Relaxed structures: ScNbMoGa

Biaxial strain was applied to ScNbMoGa in the (110) plane. Positive strain is tensile. The atoms and the rest of the lattice relaxed, so that the only stress is the imposed one.

ScNbMoGa (P4mm), relaxed in PBEsol (our DFT code):
{"group": "P4mm", "cell": {"a": 3.314, "c": 6.217}, "sites": [["Ga", "1b", 0.5, 0.5, 0.2673], ["Mo", "1b", 0.5, 0.5, 0.7343], ["Nb", "1a", 0, 0, 0.5173], ["Sc", "1a", 0, 0, 0.0021]]}

ScNbMoGa (P4mm), relaxed in LDA (GPAW):
{"group": "P4mm", "cell": {"a": 3.284, "c": 6.139}, "sites": [["Ga", "1b", 0.5, 0.5, 0.2659], ["Mo", "1b", 0.5, 0.5, 0.7359], ["Nb", "1a", 0, 0, 0.5169], ["Sc", "1a", 0, 0, 0.0023]]}

ScNbMoGa (P4mm), relaxed in r2SCAN-L (VASP):
{"group": "P4mm", "cell": {"a": 3.351, "c": 6.263}, "sites": [["Ga", "1b", 0.5, 0.5, 0.2663], ["Mo", "1b", 0.5, 0.5, 0.734], ["Nb", "1a", 0, 0, 0.5171], ["Sc", "1a", 0, 0, 0.0037]]}

ScNbMoGa (P4mm), relaxed in r2SCAN+rVV10 (VASP):
{"group": "P4mm", "cell": {"a": 3.345, "c": 6.268}, "sites": [["Ga", "1b", 0.5, 0.5, 0.2674], ["Mo", "1b", 0.5, 0.5, 0.7336], ["Nb", "1a", 0, 0, 0.5172], ["Sc", "1a", 0, 0, 0.0028]]}

ScNbMoGa (P4mm), relaxed in HSE06 (our DFT code):
{"group": "P4mm", "cell": {"a": 3.338, "c": 6.315}, "sites": [["Ga", "1b", 0.5, 0.5, 0.2696], ["Mo", "1b", 0.5, 0.5, 0.7298], ["Nb", "1a", 0, 0, 0.521], ["Sc", "1a", 0, 0, 0.0005]]}

ScNbMoGa (P4mm), relaxed in HISS (our DFT code):
{"group": "P4mm", "cell": {"a": 3.338, "c": 6.305}, "sites": [["Ga", "1b", 0.5, 0.5, 0.2698], ["Mo", "1b", 0.5, 0.5, 0.7288], ["Nb", "1a", 0, 0, 0.5216], ["Sc", "1a", 0, 0, 0.0008]]}

ScNbMoGa (P4mm), relaxed in optB88-vdW (CP2K):
{"group": "P4mm", "cell": {"a": 3.353, "c": 6.276}, "sites": [["Ga", "1b", 0.5, 0.5, 0.2655], ["Mo", "1b", 0.5, 0.5, 0.7352], ["Nb", "1a", 0, 0, 0.5184], ["Sc", "1a", 0, 0, 0.0019]]}

ScNbMoGa (P4mm), -0.5% biaxial strain in the (110) plane, relaxed in r2SCAN (our DFT code):
{"group": "Cmm2", "cell": {"a": 4.706, "b": 4.751, "c": 6.254}, "sites": [["Ga", "2b", 0, 0.5, 0.2674], ["Mo", "2b", 0, 0.5, 0.7329], ["Nb", "2a", 0, 0, 0.518], ["Sc", "2a", 0, 0, 0.0027]]}

ScNbMoGa (P4mm), -0.5% biaxial strain in the (110) plane, relaxed in PBEsol (our DFT code):
{"group": "Cmm2", "cell": {"a": 4.664, "b": 4.707, "c": 6.186}, "sites": [["Ga", "2b", 0, 0.5, 0.2666], ["Mo", "2b", 0, 0.5, 0.735], ["Nb", "2a", 0, 0, 0.5169], ["Sc", "2a", 0, 0, 0.0025]]}

ScNbMoGa (P4mm), -0.5% biaxial strain in the (110) plane, relaxed in r2SCAN-L (VASP):
{"group": "Cmm2", "cell": {"a": 4.715, "b": 4.764, "c": 6.233}, "sites": [["Ga", "2b", 0, 0.5, 0.2665], ["Mo", "2b", 0, 0.5, 0.7342], ["Nb", "2a", 0, 0, 0.5164], ["Sc", "2a", 0, 0, 0.0038]]}

ScNbMoGa (P4mm), -0.5% biaxial strain in the (110) plane, relaxed in r2SCAN+rVV10 (VASP):
{"group": "Cmm2", "cell": {"a": 4.707, "b": 4.752, "c": 6.237}, "sites": [["Ga", "2b", 0, 0.5, 0.2669], ["Mo", "2b", 0, 0.5, 0.7342], ["Nb", "2a", 0, 0, 0.5168], ["Sc", "2a", 0, 0, 0.0032]]}

ScNbMoGa (P4mm), -0.5% biaxial strain in the (110) plane, relaxed in HSE06 (our DFT code):
{"group": "Cmm2", "cell": {"a": 4.698, "b": 4.747, "c": 6.282}, "sites": [["Ga", "2b", 0, 0.5, 0.2689], ["Mo", "2b", 0, 0.5, 0.7305], ["Nb", "2a", 0, 0, 0.5206], ["Sc", "2a", 0, 0, 0.0009]]}

ScNbMoGa (P4mm), -0.5% biaxial strain in the (110) plane, relaxed in HISS (our DFT code):
{"group": "Cmm2", "cell": {"a": 4.698, "b": 4.752, "c": 6.272}, "sites": [["Ga", "2b", 0, 0.5, 0.2691], ["Mo", "2b", 0, 0.5, 0.7294], ["Nb", "2a", 0, 0, 0.5213], ["Sc", "2a", 0, 0, 0.0011]]}

ScNbMoGa (P4mm), -0.5% biaxial strain in the (110) plane, relaxed in optB88-vdW (CP2K):
{"group": "Cmm2", "cell": {"a": 4.718, "b": 4.763, "c": 6.246}, "sites": [["Ga", "2b", 0, 0.5, 0.2647], ["Mo", "2b", 0, 0.5, 0.7359], ["Nb", "2a", 0, 0, 0.518], ["Sc", "2a", 0, 0, 0.0024]]}

ScNbMoGa (P4mm), +0.5% biaxial strain in the (110) plane, relaxed in r2SCAN (our DFT code):
{"group": "Cmm2", "cell": {"a": 4.708, "b": 4.753, "c": 6.317}, "sites": [["Ga", "2b", 0, 0.5, 0.7313], ["Mo", "2b", 0, 0.5, 0.2683], ["Nb", "2a", 0, 0, 0.4813], ["Sc", "2a", 0, 0, 0.9981]]}

ScNbMoGa (P4mm), +0.5% biaxial strain in the (110) plane, relaxed in PBEsol (our DFT code):
{"group": "Cmm2", "cell": {"a": 4.668, "b": 4.711, "c": 6.248}, "sites": [["Ga", "2b", 0, 0.5, 0.7321], ["Mo", "2b", 0, 0.5, 0.2663], ["Nb", "2a", 0, 0, 0.4823], ["Sc", "2a", 0, 0, 0.9983]]}

ScNbMoGa (P4mm), +0.5% biaxial strain in the (110) plane, relaxed in r2SCAN-L (VASP):
{"group": "Cmm2", "cell": {"a": 4.718, "b": 4.763, "c": 6.296}, "sites": [["Ga", "2b", 0, 0.5, 0.733], ["Mo", "2b", 0, 0.5, 0.2667], ["Nb", "2a", 0, 0, 0.4826], ["Sc", "2a", 0, 0, 0.9967]]}

ScNbMoGa (P4mm), +0.5% biaxial strain in the (110) plane, relaxed in r2SCAN+rVV10 (VASP):
{"group": "Cmm2", "cell": {"a": 4.71, "b": 4.755, "c": 6.3}, "sites": [["Ga", "2b", 0, 0.5, 0.732], ["Mo", "2b", 0, 0.5, 0.267], ["Nb", "2a", 0, 0, 0.4824], ["Sc", "2a", 0, 0, 0.9975]]}

ScNbMoGa (P4mm), +0.5% biaxial strain in the (110) plane, relaxed in HSE06 (our DFT code):
{"group": "Cmm2", "cell": {"a": 4.694, "b": 4.745, "c": 6.345}, "sites": [["Ga", "2b", 0, 0.5, 0.7298], ["Mo", "2b", 0, 0.5, 0.2706], ["Nb", "2a", 0, 0, 0.4787], ["Sc", "2a", 0, 0, 0.9999]]}

ScNbMoGa (P4mm), +0.5% biaxial strain in the (110) plane, relaxed in HISS (our DFT code):
{"group": "Cmm2", "cell": {"a": 4.689, "b": 4.745, "c": 6.335}, "sites": [["Ga", "2b", 0, 0.5, 0.7296], ["Mo", "2b", 0, 0.5, 0.2715], ["Nb", "2a", 0, 0, 0.4782], ["Sc", "2a", 0, 0, 0.9997]]}

ScNbMoGa (P4mm), +0.5% biaxial strain in the (110) plane, relaxed in optB88-vdW (CP2K):
{"group": "Cmm2", "cell": {"a": 4.72, "b": 4.765, "c": 6.309}, "sites": [["Ga", "2b", 0, 0.5, 0.7339], ["Mo", "2b", 0, 0.5, 0.2653], ["Nb", "2a", 0, 0, 0.4812], ["Sc", "2a", 0, 0, 0.9986]]}

ScNbMoGa (P4mm), +1% biaxial strain in the (110) plane, relaxed in r2SCAN (our DFT code) (doubtful):
{"group": "Cmm2", "cell": {"a": 4.688, "b": 4.777, "c": 6.348}, "sites": [["Ga", "2b", 0, 0.5, 0.7306], ["Mo", "2b", 0, 0.5, 0.2688], ["Nb", "2a", 0, 0, 0.481], ["Sc", "2a", 0, 0, 0.9986]]}

ScNbMoGa (P4mm), +1% biaxial strain in the (110) plane, relaxed in PBEsol (our DFT code):
{"group": "Cmm2", "cell": {"a": 4.648, "b": 4.734, "c": 6.279}, "sites": [["Ga", "2b", 0, 0.5, 0.7314], ["Mo", "2b", 0, 0.5, 0.2669], ["Nb", "2a", 0, 0, 0.482], ["Sc", "2a", 0, 0, 0.9988]]}

ScNbMoGa (P4mm), +1% biaxial strain in the (110) plane, relaxed in LDA (GPAW):
{"group": "Cmm2", "cell": {"a": 4.603, "b": 4.69, "c": 6.203}, "sites": [["Ga", "2b", 0, 0.5, 0.7327], ["Mo", "2b", 0, 0.5, 0.2653], ["Nb", "2a", 0, 0, 0.4825], ["Sc", "2a", 0, 0, 0.9985]]}

ScNbMoGa (P4mm), +1% biaxial strain in the (110) plane, relaxed in r2SCAN-L (VASP):
{"group": "Cmm2", "cell": {"a": 4.697, "b": 4.786, "c": 6.327}, "sites": [["Ga", "2b", 0, 0.5, 0.7321], ["Mo", "2b", 0, 0.5, 0.2673], ["Nb", "2a", 0, 0, 0.4824], ["Sc", "2a", 0, 0, 0.9972]]}

ScNbMoGa (P4mm), +1% biaxial strain in the (110) plane, relaxed in r2SCAN+rVV10 (VASP):
{"group": "Cmm2", "cell": {"a": 4.689, "b": 4.778, "c": 6.331}, "sites": [["Ga", "2b", 0, 0.5, 0.7315], ["Mo", "2b", 0, 0.5, 0.2675], ["Nb", "2a", 0, 0, 0.4821], ["Sc", "2a", 0, 0, 0.9979]]}

ScNbMoGa (P4mm), +1% biaxial strain in the (110) plane, relaxed in HSE06 (our DFT code):
{"group": "Cmm2", "cell": {"a": 4.667, "b": 4.768, "c": 6.376}, "sites": [["Ga", "2b", 0, 0.5, 0.7291], ["Mo", "2b", 0, 0.5, 0.2708], ["Nb", "2a", 0, 0, 0.4786], ["Sc", "2a", 0, 0, 0.0005]]}

ScNbMoGa (P4mm), +1% biaxial strain in the (110) plane, relaxed in HISS (our DFT code):
{"group": "Cmm2", "cell": {"a": 4.661, "b": 4.769, "c": 6.366}, "sites": [["Ga", "2b", 0, 0.5, 0.7289], ["Mo", "2b", 0, 0.5, 0.2717], ["Nb", "2a", 0, 0, 0.4782], ["Sc", "2a", 0, 0, 0.0002]]}

ScNbMoGa (P4mm), +1% biaxial strain in the (110) plane, relaxed in optB88-vdW (CP2K):
{"group": "Cmm2", "cell": {"a": 4.699, "b": 4.789, "c": 6.34}, "sites": [["Ga", "2b", 0, 0.5, 0.7334], ["Mo", "2b", 0, 0.5, 0.2658], ["Nb", "2a", 0, 0, 0.4808], ["Sc", "2a", 0, 0, 0.999]]}

ScNbMoGa (P4mm), +1% biaxial strain in the (110) plane, other dimensions held, relaxed in r2SCAN (our DFT code):
{"group": "Cmm2", "cell": {"a": 4.729, "b": 4.777, "c": 6.348}, "sites": [["Ga", "2b", 0, 0.5, 0.7304], ["Mo", "2b", 0, 0.5, 0.2693], ["Nb", "2a", 0, 0, 0.4808], ["Sc", "2a", 0, 0, 0.9986]]}

ScNbMoGa (P4mm), +1% biaxial strain in the (110) plane, other dimensions held, relaxed in PBEsol (our DFT code):
{"group": "Cmm2", "cell": {"a": 4.687, "b": 4.734, "c": 6.279}, "sites": [["Ga", "2b", 0, 0.5, 0.7311], ["Mo", "2b", 0, 0.5, 0.2674], ["Nb", "2a", 0, 0, 0.4818], ["Sc", "2a", 0, 0, 0.9988]]}

ScNbMoGa (P4mm), +1% biaxial strain in the (110) plane, other dimensions held, relaxed in r2SCAN-L (VASP):
{"group": "Cmm2", "cell": {"a": 4.739, "b": 4.786, "c": 6.327}, "sites": [["Ga", "2b", 0, 0.5, 0.7318], ["Mo", "2b", 0, 0.5, 0.2678], ["Nb", "2a", 0, 0, 0.4821], ["Sc", "2a", 0, 0, 0.9973]]}

ScNbMoGa (P4mm), +1% biaxial strain in the (110) plane, other dimensions held, relaxed in r2SCAN+rVV10 (VASP):
{"group": "Cmm2", "cell": {"a": 4.731, "b": 4.778, "c": 6.331}, "sites": [["Ga", "2b", 0, 0.5, 0.7313], ["Mo", "2b", 0, 0.5, 0.268], ["Nb", "2a", 0, 0, 0.4818], ["Sc", "2a", 0, 0, 0.9979]]}

ScNbMoGa (P4mm), +1% biaxial strain in the (110) plane, other dimensions held, relaxed in HSE06 (our DFT code):
{"group": "Cmm2", "cell": {"a": 4.721, "b": 4.768, "c": 6.376}, "sites": [["Ga", "2b", 0, 0.5, 0.7288], ["Mo", "2b", 0, 0.5, 0.2716], ["Nb", "2a", 0, 0, 0.4781], ["Sc", "2a", 0, 0, 0.0005]]}

ScNbMoGa (P4mm), +1% biaxial strain in the (110) plane, other dimensions held, relaxed in HISS (our DFT code):
{"group": "Cmm2", "cell": {"a": 4.722, "b": 4.769, "c": 6.366}, "sites": [["Ga", "2b", 0, 0.5, 0.7286], ["Mo", "2b", 0, 0.5, 0.2724], ["Nb", "2a", 0, 0, 0.4777], ["Sc", "2a", 0, 0, 0.0003]]}

ScNbMoGa (P4mm), +1% biaxial strain in the (110) plane, other dimensions held, relaxed in optB88-vdW (CP2K):
{"group": "Cmm2", "cell": {"a": 4.742, "b": 4.789, "c": 6.34}, "sites": [["Ga", "2b", 0, 0.5, 0.7332], ["Mo", "2b", 0, 0.5, 0.2663], ["Nb", "2a", 0, 0, 0.4805], ["Sc", "2a", 0, 0, 0.999]]}
